Monoclinic Zr5Ru from first principles

The starting structure is a calculated one from the Alexandria database (agm003198691).

The geometry is from r2SCAN (our DFT code, 500 eV cutoff) under symmetry constraints. Single-point runs followed with the hybrid HSE06 (our DFT code). Values from PBEsol (our DFT code) and the machine-learned potential PET-OMat-S follow a separate relaxation.

Computing times, on virtual CPUs of a shared AMD EPYC server
Method | k-points | One run
r2SCAN (our DFT code) | 12×12×5 | 95 s on 1 CPU
r2SCAN (VASP) | 12×12×5 | not given
PBEsol (our DFT code) | 12×12×5 | 66 s on 1 CPU
r2SCAN+SOC (our DFT code) | 12×12×5 | 85 s on 4 CPUs
TM (VASP) | 12×12×5 | not given
HSE06 (our DFT code) | 11×11×5 | 66 s on 8 CPUs
PET-OMat-S | n/a | under 1 s on 1 CPU
PBEsol+DMFT (w2dynamics) | 10×10×6 | not given
One run is the wall time to compute the 6-atom cell from scratch, at fixed geometry with those k-points, plus any analysis of its bands, orbitals and charges, which differs between methods. DMFT's k-points and times are for primitive cells, which can have fewer atoms, and one run covers its bands and all the iterations of its loop.

HSE06 tends to make a metal's bands too wide and its moments too large, so a GGA is often nearer to measurement. The density of states is a broadened average over interpolated bands, and can be 20% or more from the value at the Fermi level itself.

The crystal is monoclinic (C2/m). Its primitive cell in extended XYZ format, in Å:
6
Lattice="5.5009 -1.6608 -0.0142 5.5009 1.6608 -0.0142 -2.4674 0 6.975" pbc="T T T"
Zr 0 0 0
Zr 3.172 0 1.295
Zr 5.363 0 5.652
Zr 2.342 0 4.464
Zr 6.192 0 2.482
Ru -1.234 0 3.487

At 0 K, PBEsol finds no imaginary vibration at the zone centre.

Property | Method and value
Formation energy (eV/atom) | r2SCAN gives −0.206, PBEsol gives −0.193, PET-OMat-S gives −0.189
Volume per atom (Å³) | r2SCAN gives 21.22, PBEsol gives 20.32, PET-OMat-S gives 21.25
Bulk modulus (GPa) | PBEsol gives 112, PET-OMat-S gives 100
Density of states at E_F (states/eV per atom) | r2SCAN gives 1.14, HSE06 gives 0.92, PBEsol gives 1.19
Shear modulus (GPa) | PBEsol gives 47, PET-OMat-S gives 40
Debye temperature from elasticity (K) | PBEsol gives 304, PET-OMat-S gives 282
Highest phonon at Γ (cm⁻¹) | PBEsol gives 205, PET-OMat-S gives 199

It has no band gap in r2SCAN, and the states at the Fermi level are mainly Zr d. It has none in HSE06 either. Dynamical mean-field theory (PBEsol+DMFT in w2dynamics; U = 4.7 eV and J = 0.62 eV on Ru d) describes the paramagnet at 600 K. Such results depend on U and J. The paramagnet is a Fermi liquid. It has a mass enhancement of 1.0 and no large unscreened d moment.